Relaxed structures: InTe

Biaxial strain was applied to InTe in the (0001) plane. Positive strain is tensile. The atoms and the rest of the lattice relaxed, so that the only stress is the imposed one.

InTe (P63/mmc), relaxed in PBEsol+D3(BJ) (VASP):
{"group": "P6_3/mmc", "cell": {"a": 4.229, "c": 17.087}, "sites": [["In", "4f", "1/3", "2/3", 0.1698], ["Te", "4f", "1/3", "2/3", 0.5872]]}

InTe (P63/mmc), relaxed in PBE+D3 (SIESTA):
{"group": "P6_3/mmc", "cell": {"a": 4.388, "c": 17.847}, "sites": [["In", "4f", "1/3", "2/3", 0.1716], ["Te", "4f", "1/3", "2/3", 0.5939]]}

InTe (P63/mmc), -1.2% biaxial strain in the (0001) plane, relaxed in PBE+D3 (SIESTA):
{"group": "P6_3/mmc", "cell": {"a": 4.335, "c": 17.997}, "sites": [["In", "4f", "1/3", "2/3", 0.1724], ["Te", "4f", "1/3", "2/3", 0.5936]]}

InTe (P63/mmc), -2.4% biaxial strain in the (0001) plane, relaxed in PBE+D3 (SIESTA):
{"group": "P6_3/mmc", "cell": {"a": 4.283, "c": 18.085}, "sites": [["In", "4f", "1/3", "2/3", 0.1728], ["Te", "4f", "1/3", "2/3", 0.5928]]}

InTe (P63/mmc), -3.6% biaxial strain in the (0001) plane, relaxed in PBEsol+D3(BJ) (VASP):
{"group": "P6_3/mmc", "cell": {"a": 4.077, "c": 17.441}, "sites": [["In", "4f", "1/3", "2/3", 0.1717], ["Te", "4f", "1/3", "2/3", 0.5859]]}

InTe (P63/mmc), -3.6% biaxial strain in the (0001) plane, relaxed in r2SCAN+D3(BJ) (VASP):
{"group": "P6_3/mmc", "cell": {"a": 4.158, "c": 18.295}, "sites": [["In", "4f", "1/3", "2/3", 0.1743], ["Te", "4f", "1/3", "2/3", 0.5943]]}

InTe (P63/mmc), -3.6% biaxial strain in the (0001) plane, relaxed in PBE+D3 (SIESTA):
{"group": "P6_3/mmc", "cell": {"a": 4.23, "c": 18.282}, "sites": [["In", "4f", "1/3", "2/3", 0.1737], ["Te", "4f", "1/3", "2/3", 0.593]]}

InTe (P63/mmc), -3.6% biaxial strain in the (0001) plane, other dimensions held, relaxed in PBE+D3 (SIESTA):
{"group": "P6_3/mmc", "cell": {"a": 4.23, "c": 17.84}, "sites": [["In", "4f", "1/3", "2/3", 0.1722], ["Te", "4f", "1/3", "2/3", 0.5902]]}
